Sr3Zn3BiAs2H3 (R3)

Sr3Zn3BiAs2H3 was built from SrZnBiH (P3m1) by replacing 66.7% of the Bi by As in an ordered pattern.

The geometry is from HSE06 (our DFT code, 420 eV cutoff) under symmetry constraints. Values from r2SCAN (our DFT code) and r2SCAN+SOC (our DFT code) follow a separate relaxation.

Computing times, on virtual CPUs of a shared AMD EPYC server
Method | k-points | One run
HSE06 (our DFT code) | 4×4×4 | 94 s on 2 CPUs
r2SCAN (our DFT code) | 4×4×4 | 50 s on 1 CPU
r2SCAN+SOC (our DFT code) | 4×4×4 | 63 s on 2 CPUs
MGGAC (VASP) | 4×4×4 | not given
One run is the wall time to compute the 12-atom cell from scratch, at fixed geometry with those k-points, plus any analysis of its bands, orbitals and charges, which differs between methods.

The crystal is trigonal (R3). Its primitive cell in fractional coordinates:
a, b, c = 6.579, 6.579, 6.579 Å; α, β, γ = 69.41°, 69.41°, 69.41°
H 0.0263 0.3366 0.7
H 0.3667 0.693 0.0033
H 0.67 0.0334 0.3597
Zn 0.1409 0.4442 0.8256
Zn 0.4923 0.8076 0.1109
Zn 0.7775 0.159 0.4743
Sr 0.9821 0.9853 0.0062
Sr 0.3187 0.3395 0.3155
Sr 0.6729 0.6488 0.652
As 0.5171 0.1837 0.8504
As 0.8447 0.5114 0.1781
Bi 0.1753 0.842 0.5086

Band gap (eV): HSE06 gives 1.82, r2SCAN gives 1.46, r2SCAN+SOC gives 1.25
Formation energy (eV/atom): HSE06 gives −0.720, r2SCAN gives −0.767, r2SCAN+SOC gives −0.760
Volume per atom (Å³): HSE06 gives 20.08, r2SCAN gives 19.90, r2SCAN+SOC gives 19.88
Harmonic-mean electron mass (m_e): r2SCAN gives 0.126, r2SCAN+SOC gives 0.122

In HSE06 the gap is direct in this ordered cell. MGGAC in the program VASP disagrees on the harmonic-mean electron mass, giving 0.329 m_e. LDA+U in the program VASP disagrees on the volume per atom, giving 18.30 Å³.

At 0 K, HSE06 finds no imaginary vibration at the zone centre. Its HSE06 energy of mixing from SrZnBiH and SrZnAsH in the P3m1 structure is +9 meV/atom.